Computed properties of BaAgAl2Si (Imm2)

This crystal was modelled from BaMgAl2Si (Imm2) by replacing Mg by Ag.

Method
The geometry is from r2SCAN (our DFT code, 500 eV cutoff) under symmetry constraints. Values from PBEsol (our DFT code) follow a separate relaxation.

Computing times, on virtual CPUs of a shared AMD EPYC server
Method | k-points | One run
r2SCAN (our DFT code) | 9×9×9 | 1.7 min on 1 CPU
PBEsol (our DFT code) | 9×9×9 | 57 s on 1 CPU
SCAN+rVV10 (VASP) | 9×9×9 | not given
SCAN (GPAW) | 9×9×9 | not given
HSE06 (our DFT code) | 7×7×7 | 69 s on 4 CPUs
HSEsol+SOC (our DFT code) | 7×7×7 | 6 min on 12 CPUs
One run is the wall time to compute the 5-atom cell from scratch, at fixed geometry with those k-points, plus any analysis of its bands, orbitals and charges, which differs between methods.

In a related crystal, the Drude plasma energy (mean over directions) still moved with a finer grid through the Fermi surface. The plasma energy is the unscreened one, from the bands' slopes on the Fermi surface, which was sampled on a fine grid of its own, and not on the k-mesh. It is not the plasmon's energy, which is shifted by transitions between bands. Among metals that have been measured, Drude fits to optical data mostly come within 10% of such values for simple and noble metals. They are up to about 40% lower for transition metals and their compounds, and lower still for strongly correlated ones. The mean over directions is a root mean square. The resistivity is only the part that phonons cause in a perfect, ordered crystal, by the Boltzmann equation with harmonic phonons and no thermal expansion. In tests, half of 74 compounds measured 1.1 to 2 times r2SCAN's value, or 1.2 to 2.1 times PBEsol's, in part from their defects. A quarter measured more, carbides often several times as much, and a few about a third less than was computed. The mean over directions is the inverse of the mean conductivity, and is near a polycrystal's value.

Structure
data_BaAgAl2Si
_symmetry_space_group_name_H-M 'Imm2'
_symmetry_Int_Tables_number 44
_cell_length_a 4.363
_cell_length_b 4.6
_cell_length_c 11.141
_cell_angle_alpha 90
_cell_angle_beta 90
_cell_angle_gamma 90
loop_
_atom_site_label
_atom_site_fract_x
_atom_site_fract_y
_atom_site_fract_z
Ag1 0.5 0 0.2458
Al1 0 0 0.3805
Al2 0 0.5 0.2455
Si1 0 0 0.6146
Ba1 0 0 0.9998

Properties
Property | r2SCAN | PBEsol
Formation energy (eV/atom) | −0.307 | −0.324
Volume per atom (Å³) | 22.36 | 21.55
Resistivity from phonons at 300 K (mean over directions), in μΩ cm | 24.1 | 21.8
Drude plasma energy (mean over directions), in eV | 3.89 | 3.80

It has no band gap in r2SCAN. It has none in HSE06 or HSEsol+SOC either.

Stability
At 0 K, r2SCAN finds no imaginary vibration in a supercell of 135 atoms.